Relaxed structures: Ba3Zr2O7

In Ba3Zr2O7, every Ba atom was replaced by Mg or Pb. Each began in the structure of Ba3Zr2O7, and the atoms and the lattice relaxed within its symmetry.

Pb3Zr2O7 (I4/mmm), unstable to distortion according to a learned potential, relaxed in PBEsol (VASP):
{"group": "I4/mmm", "cell": {"a": 4.14, "c": 20.932}, "sites": [["O", "2b", 0, 0, 0.5], ["O", "4e", 0, 0, 0.3001], ["O", "8g", 0, 0.5, 0.0969], ["Pb", "2a", 0, 0, 0], ["Pb", "4e", 0, 0, 0.189], ["Zr", "4e", 0, 0, 0.4009]]}

Pb3Zr2O7 (I4/mmm), held on the lattice of Ba3Zr2O7, relaxed in PBEsol (VASP):
{"group": "I4/mmm", "cell": {"a": 4.189, "c": 21.783}, "sites": [["O", "2b", 0, 0, 0.5], ["O", "4e", 0, 0, 0.3025], ["O", "8g", 0, 0.5, 0.097], ["Pb", "2a", 0, 0, 0], ["Pb", "4e", 0, 0, 0.1905], ["Zr", "4e", 0, 0, 0.4019]]}
